Relaxed structures: MgO

One point defect at a time was put into MgO: Mg vacancy; O interstitial. The perfect cell has 36 atoms. Its lattice was held, and the atoms relaxed.

A neutral Mg vacancy in MgO (P63mc), 36-atom cell, spin-polarized, relaxed in r2SCAN (VASP):
{"group": "R3m", "cell": {"a": 9.855, "c": 15.069}, "sites": [["Mg", "3a", 0, 0, 0.6039], ["Mg", "3a", 0, 0, 0.9418], ["Mg", "9b", 0.1063, 0.5531, 0.1062], ["Mg", "9b", 0.1094, 0.2188, 0.1109], ["Mg", "9b", 0.1105, 0.221, 0.7741], ["Mg", "18c", 0.0054, 0.3385, 0.6099], ["O", "3a", 0, 0, 0.0723], ["O", "3a", 0, 0, 0.4239], ["O", "3a", 0, 0, 0.7367], ["O", "9b", 0.0871, 0.5435, 0.9066], ["O", "9b", 0.1084, 0.5542, 0.239], ["O", "9b", 0.1097, 0.2195, 0.9053], ["O", "18c", 0.003, 0.3354, 0.7404]]}

A neutral O interstitial in MgO (P63mc), 36-atom cell, relaxed in r2SCAN (VASP):
37
Lattice="0 5.6896 5.0231 -4.9273 2.8448 -5.0231 -4.9273 -2.8448 5.0231" pbc="T T T"
O -3.285 1.884 -3.072
O -4.922 4.738 -3.061
O -6.538 1.925 -3.024
O -8.212 0.93 -0.586
O -6.571 3.744 -0.586
O -4.96 6.652 -0.568
O -4.947 0.966 -0.545
O -1.623 0.966 -0.545
O -3.285 3.801 -0.514
Mg -3.285 1.868 -0.07
Mg -4.975 4.757 -0.106
Mg -6.578 1.863 -0.045
O -4.977 4.768 1.842
O -1.593 4.768 1.842
O -3.285 1.905 1.922
O -4.959 -0.92 1.999
O -6.575 1.893 1.962
O -8.212 4.647 2.044
Mg -3.285 3.836 2.125
Mg -8.212 0.935 2.49
Mg -4.919 0.958 2.47
Mg -1.651 0.958 2.47
Mg -6.532 3.787 2.494
Mg -4.928 6.623 2.492
O -3.285 4.413 4.006
O -4.926 0.9 4.437
O -6.537 3.808 4.455
Mg -6.522 1.912 4.917
Mg -4.92 -0.982 4.978
Mg -8.212 4.725 4.963
Mg -3.285 1.616 5.107
Mg -4.955 4.778 5.051
Mg -1.614 4.778 5.051
O -3.285 3.511 5.204
Mg -3.285 3.773 7.426
Mg -4.965 0.942 7.517
Mg -6.569 3.778 7.515
